Monoclinic Sr2AlTaS6 from first principles

The starting structure is that of Sr2InTaO6 (C2/m), with In replaced by Al and O replaced by S.

We optimised the atoms and lattice with plane-wave PBEsol in VASP, keeping the symmetry. We then ran the hybrid HSE06@PBE (GPAW) on the result. For comparison we relaxed it with the machine-learned potential MACE-MPA-0.

Computing times, on virtual CPUs of a shared server
Method | k-points | One run
PBEsol (VASP) | 6×6×5 | not given
r2SCAN (VASP) | 6×6×5 | not given
HSE06@PBE (GPAW) | 3×3×3 | 3.9 min on 4 CPUs
MACE-MPA-0 | n/a | under 1 s on 1 CPU
One run is the wall time to compute the 10-atom cell from scratch, at fixed geometry with those k-points, plus any analysis of its bands, orbitals and charges, which differs between methods.

A machine-learned potential finds that this structure, once disturbed, distorts and gains at least 5 meV per atom. The HSE06@PBE k-mesh misses a band edge, which was reached by a step of 0.21 eV along the PBEsol bands. The formation energy's elemental references include the S8 molecule.

The crystal is monoclinic (C2/m). Its primitive cell in JSON:
{"lattice_angstrom": [[5.7523, -3.3193, -0.0522], [5.7523, 3.3193, -0.0522], [-3.9394, 0.0, 5.5408]], "species": ["Al", "S", "S", "S", "S", "S", "S", "Sr", "Sr", "Ta"], "fractional": [[0.0, 0.0, 0.0], [0.2475, 0.2475, 0.1622], [0.7525, 0.7525, 0.8378], [0.706, 0.1993, 0.7028], [0.8007, 0.294, 0.2972], [0.294, 0.8007, 0.2972], [0.1993, 0.706, 0.7028], [0.2514, 0.2514, 0.74], [0.7486, 0.7486, 0.26], [0.5, 0.5, 0.5]]}

At 0 K, MACE-MPA-0 finds almost no stiffness against one strain.

Band gap (eV): PBEsol gives 0.65, HSE06@PBE gives 1.71
Formation energy (eV/atom): PBEsol gives −1.422, MACE-MPA-0 gives −1.363
Volume per atom (Å³): PBEsol gives 21.02, MACE-MPA-0 gives 21.89
Harmonic-mean electron mass (m_e): PBEsol gives 0.425

In PBEsol the gap is direct; the valence edge is mainly S p; the conduction edge is mainly Ta d.